Crystal record: TaW5N6 (Cm)

The starting structure is that of WN (P-6m2), with 1/6 of the W replaced by Ta in one ordered arrangement.

Method
The DFT code relaxed the cell in PBE, with the DFT code's soft PAW datasets, plane waves to 420 eV, Gaussian smearing of 0.1 eV. A copy was also relaxed with the machine-learned potential PET-OMat-S.

Computing times, on virtual CPUs of a shared Intel Xeon (Granite Rapids) server
Method | k-points | One run
PBE | 12×12×3 | 65 s on 4 CPUs
r2SCAN | 12×12×3 | 2.1 min on 2 CPUs
PET-OMat-S | n/a | under 1 s on 1 CPU
One run is the wall time to compute the 12-atom cell from scratch, at fixed geometry with those k-points, plus any analysis of its bands, orbitals and charges, which differs between methods.

The density of states is a broadened average over interpolated bands, and can be 20% or more from the value at the Fermi level itself.

Structure
The crystal is monoclinic (Cm). Its primitive cell in extended XYZ format, in Å:
12
Lattice="3.8218 -1.4416 -0.0098 3.8218 1.4416 -0.0098 -2.0887 0 11.3663" pbc="T T T"
N 3.271 0 0.62
N 5.504 0 2.516
N 0.084 0 4.421
N 2.239 0 6.303
N 4.401 0 8.186
N -1.039 0 10.106
Ta 0.058 0 6.626
W 4.432 0 10.423
W 1.104 0 0.943
W 3.314 0 2.821
W 5.529 0 4.689
W 2.231 0 8.54

Properties
Property | Method and value
Formation energy (eV/atom) | PBE gives −0.247, PET-OMat-S gives −0.380
Volume per atom (Å³) | PBE gives 10.43, PET-OMat-S gives 10.47
Bulk modulus (GPa) | PET-OMat-S gives 357
Density of states within 0.4 eV of E_F (states/eV per atom) | PBE gives 0.48

It has no band gap in PBE, and the states at the Fermi level are mainly W d.

Stability
At 0 K, PET-OMat-S finds no imaginary vibration in a supercell of 48 atoms.